Computed properties of VBBiO (P4/nmm)

This crystal was modelled from VBAsO (P4/nmm) by replacing As by Bi.

Structure relaxed by r2SCAN in the program VASP. Relaxed separately: PBEsol (VASP) and the machine-learned potential SevenNet-0.

Computing times, on virtual CPUs of a shared Intel Xeon server
Method | k-points | One run
r2SCAN (VASP) | 11×11×4 | not given
PBEsol (VASP) | 11×11×4 | not given
MS2 (VASP) | 11×11×4 | not given
TM (VASP) | 11×11×4 | not given
HSE06 (VASP) | 6×6×3 | not given
SevenNet-0 | n/a | under 1 s on 1 CPU
PBEsol+DMFT (w2dynamics) | 12×12×4 | 6.1 min on 8 CPUs
One run is the wall time to compute the 8-atom cell from scratch, at fixed geometry with those k-points, plus any analysis of its bands, orbitals and charges, which differs between methods. DMFT's k-points and times are for primitive cells, which can have fewer atoms, and one run covers its bands and all the iterations of its loop.

The cell's proportions changed by 39% as it relaxed. A machine-learned potential finds that this structure, once disturbed, distorts and gains at least 432 meV per atom. r2SCAN tends to overstate a metal's moments. Optical values are for the mean permittivity over polarisations, from direct transitions, broadened by 0.1 eV or more, and lack excitons, local fields and phonons. They have a k-mesh of their own (18×18×6), which can leave them a few per cent off. Free electrons have Gaussian fillings of 0.2 eV here, and an assumed damping of 0.1 eV. In tests on known metals, the reflectance of orange or red light was typically 5 points off, but up to 30 in coloured ones such as copper and gold. Where d or f shells are partly filled, semilocal DFT can put their empty levels several eV too low, or make an insulator a metal, and the spectrum is then far off. Bulk VBBiO was computed with parallel spins. At its relaxed geometry under PBEsol, one antiparallel start ends about 85 meV per magnetic atom higher, and no other order was tried.

The crystal is tetragonal (P4/nmm). Its primitive cell in JSON:
{"lattice_angstrom": [[3.3018, 0.0, 0.0], [0.0, 3.3018, 0.0], [0.0, 0.0, 11.408]], "species": ["B", "B", "O", "O", "V", "V", "Bi", "Bi"], "fractional": [[0.0, 0.0, 0.0], [0.5, 0.5, 0.0], [0.0, 0.0, 0.5], [0.5, 0.5, 0.5], [0.5, 0.0, 0.4084], [0.0, 0.5, 0.5916], [0.5, 0.0, 0.7867], [0.0, 0.5, 0.2133]]}

Formation energy (eV/atom): r2SCAN gives −0.260, PBEsol gives −0.159
Spin moment per atom (μB): r2SCAN gives 0.47, PBEsol gives 0.41
Volume per atom (Å³): r2SCAN gives 15.55, PBEsol gives 14.81, SevenNet-0 gives 17.59
Reflectance at 589 nm (%): r2SCAN gives 61.4, PBEsol gives 66.2

It has no band gap in r2SCAN. Dynamical mean-field theory (PBEsol+DMFT in w2dynamics; U = 5.8 eV and J = 0.64 eV on V d; a static U of 8 eV on O p) describes the paramagnet at 600 K. Such results depend on U and J, and some true Mott insulators stay metals. The paramagnet is a bad metal, in which d electrons of V scatter too strongly to form quasiparticles, so it has no mass enhancement. It has unscreened d moments of up to 2.0 μB.

At 0 K, SevenNet-0 finds it unstable, with imaginary vibration at the zone centre (down to 310i cm⁻¹).